Relaxed structures: In2Ga6As5Sb3

In In2Ga6As5Sb3, one Sb atom in 9 (next to 1 Ga and 3 In) was replaced by Ge, Se or Sn. All runs used one cell of 48 atoms, in which the atoms and the lattice relaxed.

In2Ga6As5Sb3 (P3m1), relaxed in r2SCAN:
{"group": "P3m1", "cell": {"a": 4.188, "c": 27.882}, "sites": [["As", "1a", 0, 0, 0.2873], ["As", "1a", 0, 0, 0.765], ["As", "1b", "1/3", "2/3", 0.1712], ["As", "1b", "1/3", "2/3", 0.4035], ["As", "1b", "1/3", "2/3", 0.6491], ["Ga", "1a", 0, 0, 0.1445], ["Ga", "1a", 0, 0, 0.3762], ["Ga", "1a", 0, 0, 0.6219], ["Ga", "1b", "1/3", "2/3", 0.2604], ["Ga", "1b", "1/3", "2/3", 0.492], ["Ga", "1b", "1/3", "2/3", 0.7378], ["In", "1a", 0, 0, 0.8591], ["In", "1b", "1/3", "2/3", 0.0042], ["Sb", "1a", 0, 0, 0.049], ["Sb", "1a", 0, 0, 0.5265], ["Sb", "1b", "1/3", "2/3", 0.9043]]}

In2Ga6As5Sb3 (P3m1), relaxed in PBEsol:
{"group": "P3m1", "cell": {"a": 4.175, "c": 27.776}, "sites": [["As", "1a", 0, 0, 0.2872], ["As", "1a", 0, 0, 0.7649], ["As", "1c", "2/3", "1/3", 0.1711], ["As", "1c", "2/3", "1/3", 0.4034], ["As", "1c", "2/3", "1/3", 0.649], ["Ga", "1a", 0, 0, 0.1445], ["Ga", "1a", 0, 0, 0.3763], ["Ga", "1a", 0, 0, 0.6221], ["Ga", "1c", "2/3", "1/3", 0.2605], ["Ga", "1c", "2/3", "1/3", 0.4921], ["Ga", "1c", "2/3", "1/3", 0.7379], ["In", "1a", 0, 0, 0.859], ["In", "1c", "2/3", "1/3", 0.004], ["Sb", "1a", 0, 0, 0.0491], ["Sb", "1a", 0, 0, 0.5267], ["Sb", "1c", "2/3", "1/3", 0.9043]]}

In2Ga6As5Sb3 (P3m1), relaxed in r2SCAN+D3(BJ)-ATM:
{"group": "P3m1", "cell": {"a": 4.17, "c": 27.775}, "sites": [["As", "1a", 0, 0, 0.2873], ["As", "1a", 0, 0, 0.7649], ["As", "1b", "1/3", "2/3", 0.1712], ["As", "1b", "1/3", "2/3", 0.4035], ["As", "1b", "1/3", "2/3", 0.649], ["Ga", "1a", 0, 0, 0.1446], ["Ga", "1a", 0, 0, 0.3762], ["Ga", "1a", 0, 0, 0.622], ["Ga", "1b", "1/3", "2/3", 0.2604], ["Ga", "1b", "1/3", "2/3", 0.492], ["Ga", "1b", "1/3", "2/3", 0.7377], ["In", "1a", 0, 0, 0.8589], ["In", "1b", "1/3", "2/3", 0.0041], ["Sb", "1a", 0, 0, 0.0492], ["Sb", "1a", 0, 0, 0.5266], ["Sb", "1b", "1/3", "2/3", 0.9044]]}

Ge substituting for Sb (next to 1 Ga and 3 In) in In2Ga6As5Sb3 (P3m1), 1 in 9, relaxed in r2SCAN:
{"group": "P31m", "cell": {"a": 7.209, "c": 27.891}, "sites": [["As", "1a", 0, 0, 0.235], ["As", "1a", 0, 0, 0.7131], ["As", "2b", "1/3", "2/3", 0.2342], ["As", "2b", "1/3", "2/3", 0.7133], ["As", "3c", 0, 0.6664, 0.3506], ["As", "3c", 0, 0.6666, 0.5968], ["As", "3c", 0, 0.6685, 0.8298], ["Ga", "1a", 0, 0, 0.3782], ["Ga", "1a", 0, 0, 0.6244], ["Ga", "1a", 0, 0, 0.8604], ["Ga", "2b", "1/3", "2/3", 0.3784], ["Ga", "2b", "1/3", "2/3", 0.6246], ["Ga", "2b", "1/3", "2/3", 0.8561], ["Ga", "3c", 0, 0.6662, 0.262], ["Ga", "3c", 0, 0.6667, 0.5085], ["Ga", "3c", 0, 0.6672, 0.741], ["Ge", "1a", 0, 0, 0.9487], ["In", "1a", 0, 0, 0.1413], ["In", "2b", "1/3", "2/3", 0.1401], ["In", "3c", 0, 0.6904, 0.993], ["Sb", "1a", 0, 0, 0.4735], ["Sb", "2b", "1/3", "2/3", 0.4735], ["Sb", "2b", "1/3", "2/3", 0.9515], ["Sb", "3c", 0, 0.6682, 0.0935]]}

Ge substituting for Sb (next to 1 Ga and 3 In) in In2Ga6As5Sb3 (P3m1), 1 in 9, relaxed in PBEsol:
{"group": "P31m", "cell": {"a": 7.187, "c": 27.79}, "sites": [["As", "1a", 0, 0, 0.2351], ["As", "1a", 0, 0, 0.7135], ["As", "2b", "1/3", "2/3", 0.2342], ["As", "2b", "1/3", "2/3", 0.7137], ["As", "3c", 0, 0.6664, 0.3507], ["As", "3c", 0, 0.6667, 0.5972], ["As", "3c", 0, 0.6684, 0.8299], ["Ga", "1a", 0, 0, 0.3777], ["Ga", "1a", 0, 0, 0.6247], ["Ga", "1a", 0, 0, 0.8598], ["Ga", "2b", "1/3", "2/3", 0.3779], ["Ga", "2b", "1/3", "2/3", 0.6248], ["Ga", "2b", "1/3", "2/3", 0.8561], ["Ga", "3c", 0, 0.6661, 0.2618], ["Ga", "3c", 0, 0.6667, 0.5089], ["Ga", "3c", 0, 0.6671, 0.7408], ["Ge", "1a", 0, 0, 0.9482], ["In", "1a", 0, 0, 0.1414], ["In", "2b", "1/3", "2/3", 0.1401], ["In", "3c", 0, 0.691, 0.9931], ["Sb", "1a", 0, 0, 0.4732], ["Sb", "2b", "1/3", "2/3", 0.4733], ["Sb", "2b", "1/3", "2/3", 0.9516], ["Sb", "3c", 0, 0.6683, 0.0934]]}

Ge substituting for Sb (next to 1 Ga and 3 In) in In2Ga6As5Sb3 (P3m1), 1 in 9, relaxed in r2SCAN+D3(BJ)-ATM:
{"group": "P31m", "cell": {"a": 7.177, "c": 27.786}, "sites": [["As", "1a", 0, 0, 0.2351], ["As", "1a", 0, 0, 0.7131], ["As", "2b", "1/3", "2/3", 0.2343], ["As", "2b", "1/3", "2/3", 0.7133], ["As", "3c", 0, 0.6664, 0.3507], ["As", "3c", 0, 0.6666, 0.5968], ["As", "3c", 0, 0.6685, 0.8298], ["Ga", "1a", 0, 0, 0.3782], ["Ga", "1a", 0, 0, 0.6244], ["Ga", "1a", 0, 0, 0.8602], ["Ga", "2b", "1/3", "2/3", 0.3783], ["Ga", "2b", "1/3", "2/3", 0.6245], ["Ga", "2b", "1/3", "2/3", 0.8561], ["Ga", "3c", 0, 0.6662, 0.2621], ["Ga", "3c", 0, 0.6667, 0.5086], ["Ga", "3c", 0, 0.6672, 0.741], ["Ge", "1a", 0, 0, 0.9484], ["In", "1a", 0, 0, 0.1415], ["In", "2b", "1/3", "2/3", 0.1403], ["In", "3c", 0, 0.6907, 0.9931], ["Sb", "1a", 0, 0, 0.4734], ["Sb", "2b", "1/3", "2/3", 0.4735], ["Sb", "2b", "1/3", "2/3", 0.9514], ["Sb", "3c", 0, 0.6681, 0.0934]]}

Se substituting for Sb (next to 1 Ga and 3 In) in In2Ga6As5Sb3 (P3m1), 1 in 9, relaxed in r2SCAN:
{"group": "P31m", "cell": {"a": 7.24, "c": 27.827}, "sites": [["As", "1a", 0, 0, 0.2362], ["As", "1a", 0, 0, 0.7132], ["As", "2b", "1/3", "2/3", 0.2339], ["As", "2b", "1/3", "2/3", 0.7133], ["As", "3c", 0, 0.6648, 0.8297], ["As", "3c", 0, 0.666, 0.3509], ["As", "3c", 0, 0.6667, 0.5969], ["Ga", "1a", 0, 0, 0.3779], ["Ga", "1a", 0, 0, 0.624], ["Ga", "1a", 0, 0, 0.8537], ["Ga", "2b", "1/3", "2/3", 0.3782], ["Ga", "2b", "1/3", "2/3", 0.624], ["Ga", "2b", "1/3", "2/3", 0.8551], ["Ga", "3c", 0, 0.665, 0.262], ["Ga", "3c", 0, 0.6667, 0.74], ["Ga", "3c", 0, 0.6668, 0.5083], ["In", "1a", 0, 0, 0.1428], ["In", "2b", "1/3", "2/3", 0.1393], ["In", "3c", 0, 0.6779, 0.9956], ["Sb", "1a", 0, 0, 0.4735], ["Sb", "2b", "1/3", "2/3", 0.4737], ["Sb", "2b", "1/3", "2/3", 0.9512], ["Sb", "3c", 0, 0.6718, 0.0953], ["Se", "1a", 0, 0, 0.9492]]}

Se substituting for Sb (next to 1 Ga and 3 In) in In2Ga6As5Sb3 (P3m1), 1 in 9, relaxed in PBEsol:
{"group": "P31m", "cell": {"a": 7.217, "c": 27.715}, "sites": [["As", "1a", 0, 0, 0.2366], ["As", "1a", 0, 0, 0.7134], ["As", "2b", "1/3", "2/3", 0.2337], ["As", "2b", "1/3", "2/3", 0.7135], ["As", "3c", 0, 0.6649, 0.8299], ["As", "3c", 0, 0.6659, 0.3509], ["As", "3c", 0, 0.6667, 0.5971], ["Ga", "1a", 0, 0, 0.3776], ["Ga", "1a", 0, 0, 0.6239], ["Ga", "1a", 0, 0, 0.8538], ["Ga", "2b", "1/3", "2/3", 0.3781], ["Ga", "2b", "1/3", "2/3", 0.624], ["Ga", "2b", "1/3", "2/3", 0.8551], ["Ga", "3c", 0, 0.6645, 0.2618], ["Ga", "3c", 0, 0.6668, 0.5083], ["Ga", "3c", 0, 0.6669, 0.7401], ["In", "1a", 0, 0, 0.1432], ["In", "2b", "1/3", "2/3", 0.139], ["In", "3c", 0, 0.6788, 0.9955], ["Sb", "1a", 0, 0, 0.4734], ["Sb", "2b", "1/3", "2/3", 0.4737], ["Sb", "2b", "1/3", "2/3", 0.9513], ["Sb", "3c", 0, 0.6727, 0.0952], ["Se", "1a", 0, 0, 0.9488]]}

Se substituting for Sb (next to 1 Ga and 3 In) in In2Ga6As5Sb3 (P3m1), 1 in 9, relaxed in r2SCAN+D3(BJ)-ATM:
{"group": "P31m", "cell": {"a": 7.208, "c": 27.719}, "sites": [["As", "1a", 0, 0, 0.2364], ["As", "1a", 0, 0, 0.7133], ["As", "2b", "1/3", "2/3", 0.2339], ["As", "2b", "1/3", "2/3", 0.7134], ["As", "3c", 0, 0.6649, 0.8297], ["As", "3c", 0, 0.666, 0.3509], ["As", "3c", 0, 0.6667, 0.597], ["Ga", "1a", 0, 0, 0.3779], ["Ga", "1a", 0, 0, 0.624], ["Ga", "1a", 0, 0, 0.8536], ["Ga", "2b", "1/3", "2/3", 0.3782], ["Ga", "2b", "1/3", "2/3", 0.624], ["Ga", "2b", "1/3", "2/3", 0.8551], ["Ga", "3c", 0, 0.6649, 0.262], ["Ga", "3c", 0, 0.6667, 0.74], ["Ga", "3c", 0, 0.6668, 0.5084], ["In", "1a", 0, 0, 0.143], ["In", "2b", "1/3", "2/3", 0.1393], ["In", "3c", 0, 0.6786, 0.9955], ["Sb", "1a", 0, 0, 0.4735], ["Sb", "2b", "1/3", "2/3", 0.4737], ["Sb", "2b", "1/3", "2/3", 0.9511], ["Sb", "3c", 0, 0.672, 0.0952], ["Se", "1a", 0, 0, 0.9485]]}

Se substituting for Sb (next to 1 Ga and 3 In) in In2Ga6As5Sb3 (P3m1), 1 in 9, relaxed in HSE06:
{"group": "P31m", "cell": {"a": 7.256, "c": 27.836}, "sites": [["As", "1a", 0, 0, 0.2355], ["As", "1a", 0, 0, 0.7136], ["As", "2b", "1/3", "2/3", 0.233], ["As", "2b", "1/3", "2/3", 0.7137], ["As", "3c", 0, 0.665, 0.8303], ["As", "3c", 0, 0.666, 0.3505], ["As", "3c", 0, 0.6667, 0.5971], ["Ga", "1a", 0, 0, 0.3778], ["Ga", "1a", 0, 0, 0.624], ["Ga", "1a", 0, 0, 0.854], ["Ga", "2b", "1/3", "2/3", 0.3781], ["Ga", "2b", "1/3", "2/3", 0.6241], ["Ga", "2b", "1/3", "2/3", 0.8556], ["Ga", "3c", 0, 0.6649, 0.2614], ["Ga", "3c", 0, 0.6668, 0.5082], ["Ga", "3c", 0, 0.6669, 0.7403], ["In", "1a", 0, 0, 0.142], ["In", "2b", "1/3", "2/3", 0.1383], ["In", "3c", 0, 0.677, 0.9957], ["Sb", "1a", 0, 0, 0.4735], ["Sb", "2b", "1/3", "2/3", 0.4737], ["Sb", "2b", "1/3", "2/3", 0.9518], ["Sb", "3c", 0, 0.672, 0.0952], ["Se", "1a", 0, 0, 0.9504]]}

Sn substituting for Sb (next to 1 Ga and 3 In) in In2Ga6As5Sb3 (P3m1), 1 in 9, relaxed in r2SCAN:
{"group": "P31m", "cell": {"a": 7.224, "c": 28.035}, "sites": [["As", "1a", 0, 0, 0.2351], ["As", "1a", 0, 0, 0.7121], ["As", "2b", "1/3", "2/3", 0.2362], ["As", "2b", "1/3", "2/3", 0.7117], ["As", "3c", 0, 0.6666, 0.8276], ["As", "3c", 0, 0.6668, 0.5961], ["As", "3c", 0, 0.6669, 0.3514], ["Ga", "1a", 0, 0, 0.3789], ["Ga", "1a", 0, 0, 0.6237], ["Ga", "1a", 0, 0, 0.855], ["Ga", "2b", "1/3", "2/3", 0.3788], ["Ga", "2b", "1/3", "2/3", 0.6234], ["Ga", "2b", "1/3", "2/3", 0.8545], ["Ga", "3c", 0, 0.6657, 0.7389], ["Ga", "3c", 0, 0.6667, 0.5082], ["Ga", "3c", 0, 0.6675, 0.2632], ["In", "1a", 0, 0, 0.1413], ["In", "2b", "1/3", "2/3", 0.1428], ["In", "3c", 0, 0.6744, 0.9964], ["Sb", "1a", 0, 0, 0.4736], ["Sb", "2b", "1/3", "2/3", 0.4735], ["Sb", "2b", "1/3", "2/3", 0.9505], ["Sb", "3c", 0, 0.6641, 0.096], ["Sn", "1a", 0, 0, 0.9483]]}

Sn substituting for Sb (next to 1 Ga and 3 In) in In2Ga6As5Sb3 (P3m1), 1 in 9, relaxed in PBEsol:
{"group": "P31m", "cell": {"a": 7.2, "c": 27.935}, "sites": [["As", "1a", 0, 0, 0.2353], ["As", "1a", 0, 0, 0.7123], ["As", "2b", "1/3", "2/3", 0.2365], ["As", "2b", "1/3", "2/3", 0.7117], ["As", "3c", 0, 0.6664, 0.8276], ["As", "3c", 0, 0.6669, 0.5961], ["As", "3c", 0, 0.6669, 0.3516], ["Ga", "1a", 0, 0, 0.3786], ["Ga", "1a", 0, 0, 0.6236], ["Ga", "1a", 0, 0, 0.8543], ["Ga", "2b", "1/3", "2/3", 0.3785], ["Ga", "2b", "1/3", "2/3", 0.6232], ["Ga", "2b", "1/3", "2/3", 0.8546], ["Ga", "3c", 0, 0.6656, 0.7387], ["Ga", "3c", 0, 0.6667, 0.5081], ["Ga", "3c", 0, 0.6676, 0.2632], ["In", "1a", 0, 0, 0.1415], ["In", "2b", "1/3", "2/3", 0.1432], ["In", "3c", 0, 0.6752, 0.9967], ["Sb", "1a", 0, 0, 0.4734], ["Sb", "2b", "1/3", "2/3", 0.4733], ["Sb", "2b", "1/3", "2/3", 0.9506], ["Sb", "3c", 0, 0.6639, 0.0961], ["Sn", "1a", 0, 0, 0.9477]]}

Sn substituting for Sb (next to 1 Ga and 3 In) in In2Ga6As5Sb3 (P3m1), 1 in 9, relaxed in r2SCAN+D3(BJ)-ATM:
{"group": "P31m", "cell": {"a": 7.191, "c": 27.934}, "sites": [["As", "1a", 0, 0, 0.2352], ["As", "1a", 0, 0, 0.7121], ["As", "2b", "1/3", "2/3", 0.2363], ["As", "2b", "1/3", "2/3", 0.7116], ["As", "3c", 0, 0.6665, 0.8275], ["As", "3c", 0, 0.6668, 0.5961], ["As", "3c", 0, 0.6669, 0.3514], ["Ga", "1a", 0, 0, 0.3789], ["Ga", "1a", 0, 0, 0.6237], ["Ga", "1a", 0, 0, 0.8549], ["Ga", "2b", "1/3", "2/3", 0.3788], ["Ga", "2b", "1/3", "2/3", 0.6234], ["Ga", "2b", "1/3", "2/3", 0.8546], ["Ga", "3c", 0, 0.6657, 0.739], ["Ga", "3c", 0, 0.6667, 0.5083], ["Ga", "3c", 0, 0.6676, 0.2632], ["In", "1a", 0, 0, 0.1413], ["In", "2b", "1/3", "2/3", 0.1429], ["In", "3c", 0, 0.6746, 0.9964], ["Sb", "1a", 0, 0, 0.4735], ["Sb", "2b", "1/3", "2/3", 0.4735], ["Sb", "2b", "1/3", "2/3", 0.9503], ["Sb", "3c", 0, 0.6639, 0.0959], ["Sn", "1a", 0, 0, 0.9481]]}
